Relaxed structures: ZrTiMo2C4

Films of ZrTiMo2C4 with (010) faces were cut to different thicknesses. Each has the bulk's composition, and bare surfaces. Indices refer to the conventional cell of the ordered crystal (C2/m). On the hexagonal axes of the simpler crystal in which Ti and Zr aren't told apart, (010) is of the type {11-20}. The in-plane lattice was held at the bulk's, and all atoms relaxed.

ZrTiMo2C4 (C2/m), relaxed in r2SCAN:
{"group": "C2/m", "cell": {"a": 10.415, "b": 3.104, "c": 5.469, "beta": 99.56}, "sites": [["C", "4i", 0.123, 0, 0.8839], ["C", "4i", 0.133, 0.5, 0.3652], ["Mo", "4i", 0.2485, 0, 0.2282], ["Ti", "2b", 0, 0.5, 0], ["Zr", "2c", 0, 0, 0.5]]}

The (010) surface of ZrTiMo2C4 (C2/m), 4.6 Å film, relaxed in r2SCAN:
24
Lattice="5.4694 0.0088 0 -1.7469 10.2673 0 0 0 16.0844" pbc="T T F"
C 1.784 1.404 6.502
C -0.153 3.806 6.459
Zr 1.861 5.138 6.473
C 3.876 6.47 6.459
C 1.938 8.872 6.502
Ti 0 0 6.656
Mo 3.741 2.647 6.726
Mo -0.019 7.629 6.726
Zr 2.735 0.004 8.042
C 4.636 1.32 8.042
Mo 1.024 2.482 8.042
C 2.764 3.887 8.042
Ti -0.873 5.134 8.042
C 0.958 6.389 8.042
Mo 2.699 7.794 8.042
C -0.913 8.956 8.042
Ti 0 0 9.429
Mo 3.741 2.647 9.358
Mo -0.019 7.629 9.358
C 1.784 1.404 9.583
C -0.153 3.806 9.626
Zr 1.861 5.138 9.612
C 3.876 6.47 9.626
C 1.938 8.872 9.583

The (010) surface of ZrTiMo2C4 (C2/m), 6.2 Å film, relaxed in r2SCAN:
32
Lattice="5.4694 0.0088 0 -1.7469 10.2673 0 0 0 17.6266" pbc="T T F"
C 1.884 1.448 6.465
C -0.142 3.799 6.51
Zr 1.861 5.138 6.451
C 3.865 6.477 6.51
C 1.839 8.828 6.465
Ti 0 0 6.648
Mo 3.677 2.596 6.801
Mo 0.045 7.68 6.801
Mo 0.905 2.555 7.832
Mo 2.818 7.721 7.832
Zr 2.735 0.004 7.977
C 4.643 1.286 7.98
C 2.773 3.842 7.997
Ti -0.873 5.134 7.965
C 0.949 6.434 7.997
C -0.92 8.99 7.98
C 1.823 1.3 9.629
C -0.047 3.857 9.646
Zr 1.861 5.138 9.649
C 3.769 6.419 9.646
C 1.9 8.976 9.629
Ti 0 0 9.661
Mo 3.691 2.587 9.795
Mo 0.031 7.689 9.795
Mo 0.919 2.546 10.825
Mo 2.804 7.73 10.825
Ti -0.873 5.134 10.979
C 4.738 1.344 11.116
C -1.016 8.932 11.116
Zr 2.735 0.004 11.176
C 2.712 3.695 11.162
C 1.01 6.581 11.162

The (010) surface of ZrTiMo2C4 (C2/m), 7.7 Å film, relaxed in r2SCAN:
40
Lattice="5.4694 0.0088 0 -1.7469 10.2673 0 0 0 19.1688" pbc="T T F"
C -0.137 3.787 6.445
C 3.859 6.489 6.445
C 1.827 1.42 6.474
Zr 1.861 5.138 6.458
C 1.895 8.857 6.474
Ti 0 0 6.651
Mo 3.778 2.627 6.751
Mo -0.056 7.649 6.751
Mo 0.997 2.51 7.87
Mo 2.726 7.766 7.87
Zr 2.735 0.004 7.964
C 4.647 1.304 8.006
C 2.809 3.853 7.981
Ti -0.873 5.134 8.009
C 0.913 6.423 7.981
C -0.924 8.972 8.006
Ti 0 0 9.584
C 1.78 1.341 9.584
Mo 3.712 2.645 9.584
C -0.041 3.847 9.584
Zr 1.861 5.138 9.584
C 3.764 6.429 9.584
Mo 0.01 7.631 9.584
C 1.942 8.935 9.584
Zr 2.735 0.004 11.205
C 4.647 1.304 11.163
C 2.809 3.853 11.188
Ti -0.873 5.134 11.159
C 0.913 6.423 11.188
C -0.924 8.972 11.163
Mo 0.997 2.51 11.299
Mo 2.726 7.766 11.299
Mo 3.778 2.627 12.418
Mo -0.056 7.649 12.418
Ti 0 0 12.518
C 1.827 1.42 12.695
C -0.137 3.787 12.724
Zr 1.861 5.138 12.711
C 3.859 6.489 12.724
C 1.895 8.857 12.695
